Relaxed structures: SnSi4C5

A uniaxial stress strained SnSi4C5 along [1-100]. Positive strain is tensile. Indices refer to the conventional cell of the ordered crystal (P3m1). The atoms and the rest of the lattice relaxed, so that the only stress is the imposed one.

SnSi4C5 (P3m1), +1% uniaxial strain along [1-100], relaxed in PBEsol (VASP):
{"group": "Cm", "cell": {"a": 5.552, "b": 3.168, "c": 13.055, "beta": 90.13}, "sites": [["C", "2a", 0.0004, 0, 0.4325], ["C", "2a", 0.1658, 0.5, 0.8582], ["C", "2a", 0.1679, 0.5, 0.2419], ["C", "2a", 0.3331, 0, 0.6704], ["C", "2a", 0.4985, 0.5, 0.0496], ["Si", "2a", 0.0001, 0, 0.1949], ["Si", "2a", 0.1657, 0.5, 0.003], ["Si", "2a", 0.1676, 0.5, 0.3872], ["Si", "2a", 0.333, 0, 0.8117], ["Sn", "2a", 0.0013, 0, 0.6005]]}

SnSi4C5 (P3m1), +2% uniaxial strain along [1-100], relaxed in PBEsol (VASP):
{"group": "Cm", "cell": {"a": 5.607, "b": 3.162, "c": 13.041, "beta": 90.26}, "sites": [["C", "2a", 0.0008, 0, 0.4325], ["C", "2a", 0.165, 0.5, 0.8581], ["C", "2a", 0.169, 0.5, 0.2419], ["C", "2a", 0.3329, 0, 0.6701], ["C", "2a", 0.497, 0.5, 0.0495], ["Si", "2a", 0.0003, 0, 0.195], ["Si", "2a", 0.1647, 0.5, 0.003], ["Si", "2a", 0.1685, 0.5, 0.3874], ["Si", "2a", 0.3327, 0, 0.8117], ["Sn", "2a", 0.0025, 0, 0.6008]]}

SnSi4C5 (P3m1), +3% uniaxial strain along [1-100], relaxed in PBEsol (VASP):
{"group": "Cm", "cell": {"a": 5.662, "b": 3.156, "c": 13.027, "beta": 90.36}, "sites": [["C", "2a", 0.0012, 0, 0.4325], ["C", "2a", 0.1643, 0.5, 0.8579], ["C", "2a", 0.17, 0.5, 0.2418], ["C", "2a", 0.3326, 0, 0.6699], ["C", "2a", 0.4958, 0.5, 0.0494], ["Si", "2a", 0.0005, 0, 0.195], ["Si", "2a", 0.1638, 0.5, 0.0031], ["Si", "2a", 0.1693, 0.5, 0.3875], ["Si", "2a", 0.3323, 0, 0.8117], ["Sn", "2a", 0.0036, 0, 0.6011]]}

SnSi4C5 (P3m1), +3% uniaxial strain along [1-100], other dimensions held, relaxed in PBEsol (VASP):
{"group": "Cm", "cell": {"a": 5.662, "b": 3.174, "c": 13.063, "beta": 90.0}, "sites": [["C", "2a", 0.0003, 0, 0.5674], ["C", "2a", 0.1649, 0.5, 0.1421], ["C", "2a", 0.1689, 0.5, 0.7582], ["C", "2a", 0.3333, 0, 0.3302], ["C", "2a", 0.4963, 0.5, 0.9506], ["Si", "2a", 0.0002, 0, 0.805], ["Si", "2a", 0.1643, 0.5, 0.997], ["Si", "2a", 0.1682, 0.5, 0.6125], ["Si", "2a", 0.3328, 0, 0.1883], ["Sn", "2a", 0.0042, 0, 0.3988]]}
